PbZn4Se3Te2 (R3m)

This crystal was modelled from CdZn4Se3Te2 (R3m; itself made from ZnSe by substitution) by replacing Cd by Pb.

Method
VASP relaxed the cell in PBEsol, with PBE PAW potentials (Zn, Se, Te, Pb_d), a 450 eV cutoff, Gaussian smearing of 0.02 eV. A copy was also relaxed with the machine-learned potential SevenNet-l3i5.

Computing times, on virtual CPUs of a shared server
Method | k-points | One run
PBEsol (VASP) | 7×7×7 | 4.2 min on 2 CPUs
r2SCAN (VASP) | 7×7×7 | 14 min on 8 CPUs
SevenNet-l3i5 | n/a | under 1 s on 1 CPU
One run is the wall time to compute the 10-atom cell from scratch, at fixed geometry with those k-points, plus any analysis of its bands, orbitals and charges, which differs between methods.

A machine-learned potential finds that this structure, once disturbed, distorts and gains at least 29 meV per atom.

Structure
The crystal is trigonal (R3m). Its primitive cell in POSCAR format:
PbZn4Se3Te2
1.0
-4.0958 0 0
2.0479 -3.5471 0
2.0479 1.1824 18.5182
Zn Se Pb Te
4 3 1 2
Direct
0.1734 0.5867 0.7601
0.392 0.196 0.588
0.6101 0.805 0.4151
0.8291 0.4146 0.2437
0.4814 0.2407 0.7222
0.6995 0.8497 0.5492
0.9177 0.4589 0.3766
0.0022 0.0011 0.0034
0.2695 0.6348 0.9043
0.1249 0.0625 0.1874

Stability
At 0 K, SevenNet-l3i5 finds almost no stiffness against one strain.

Properties
Method | Formation energy (eV/atom) | Volume per atom (Å³)
PBEsol | −0.445 | 26.90
SevenNet-l3i5 | −0.537 | 28.46

It has no band gap in PBEsol.